Crystal record: Co2PbGe2 (P-3m1)

This crystal was built from Co2GaGe2 (P-3m1) by replacing Ga by Si, then replacing Si by Pb.

Method
Our DFT code relaxed the cell in r2SCAN, with our DFT code's soft PAW datasets, plane waves to 500 eV, Gaussian smearing of 0.1 eV. A copy was also relaxed with the hybrid HSE06 (our DFT code) and PBEsol (our DFT code).

Computing times, on virtual CPUs of a shared AMD EPYC server
Method | k-points | One run
r2SCAN (our DFT code) | 11×11×8 | 58 s on 1 CPU
r2SCAN (GPAW) | 11×11×8 | not given
PBEsol (our DFT code) | 11×11×8 | 45 s on 1 CPU
SCAN+rVV10 (VASP) | 11×11×8 | not given
r2SCAN (our DFT code, second run) | 11×11×8 | 41 s on 1 CPU
HSE06 (our DFT code) | 9×9×7 | 40 s on 6 CPUs
HISS (our DFT code) | 9×9×7 | 43 s on 6 CPUs
PBEsol+DMFT (w2dynamics) | 12×12×10 | not given
One run is the wall time to compute the 5-atom cell from scratch, at fixed geometry with those k-points, plus any analysis of its bands, orbitals and charges, which differs between methods. DMFT's k-points and times are for primitive cells, which can have fewer atoms, and one run covers its bands and all the iterations of its loop.

A machine-learned potential finds that this structure, once disturbed, distorts and gains at least 158 meV per atom. The properties listed below are for a state with no moment on Co. HSE06 tends to make a metal's bands too wide and its moments too large, so a GGA is often nearer to measurement. The density of states is a broadened average over interpolated bands, and can be 20% or more from the value at the Fermi level itself.

Structure
data_Co2PbGe2
_symmetry_space_group_name_H-M 'P-3m1'
_symmetry_Int_Tables_number 164
_cell_length_a 4.482
_cell_length_b 4.482
_cell_length_c 4.626
_cell_angle_alpha 90
_cell_angle_beta 90
_cell_angle_gamma 120
loop_
_atom_site_label
_atom_site_fract_x
_atom_site_fract_y
_atom_site_fract_z
Co1 0.3333 0.6667 0.14
Pb1 0 0 0
Ge1 0.6667 0.3333 0.3632

Properties
Property | Method and value
Formation energy (eV/atom) | r2SCAN gives 0.305, HSE06 gives 0.398, PBEsol gives 0.103
Volume per atom (Å³) | r2SCAN gives 16.09, HSE06 gives 15.86, PBEsol gives 15.86
Bulk modulus (GPa) | PBEsol gives 123
Density of states at E_F (states/eV per atom) | r2SCAN gives 0.64, HSE06 gives 0.41, PBEsol gives 0.69
Shear modulus (GPa) | PBEsol gives 21
Debye temperature from elasticity (K) | PBEsol gives 198

It has no band gap in r2SCAN, and the states at the Fermi level are mainly Co d. It has none in HSE06 or HISS either. BLYP in the program Quantum ESPRESSO disagrees on the volume per atom, giving 18.09 Å³. Dynamical mean-field theory (PBEsol+DMFT in w2dynamics; U = 7.3 eV and J = 0.88 eV on Co d) describes the paramagnet at 600 K. Such results depend on U and J. The paramagnet is a Fermi liquid. It has a mass enhancement of 1.4 and no large unscreened d moment.

Stability
At 0 K, r2SCAN finds a vibration that is very soft or unstable, though PBEsol finds no imaginary vibration at the zone centre. In r2SCAN it is unstable against its elements.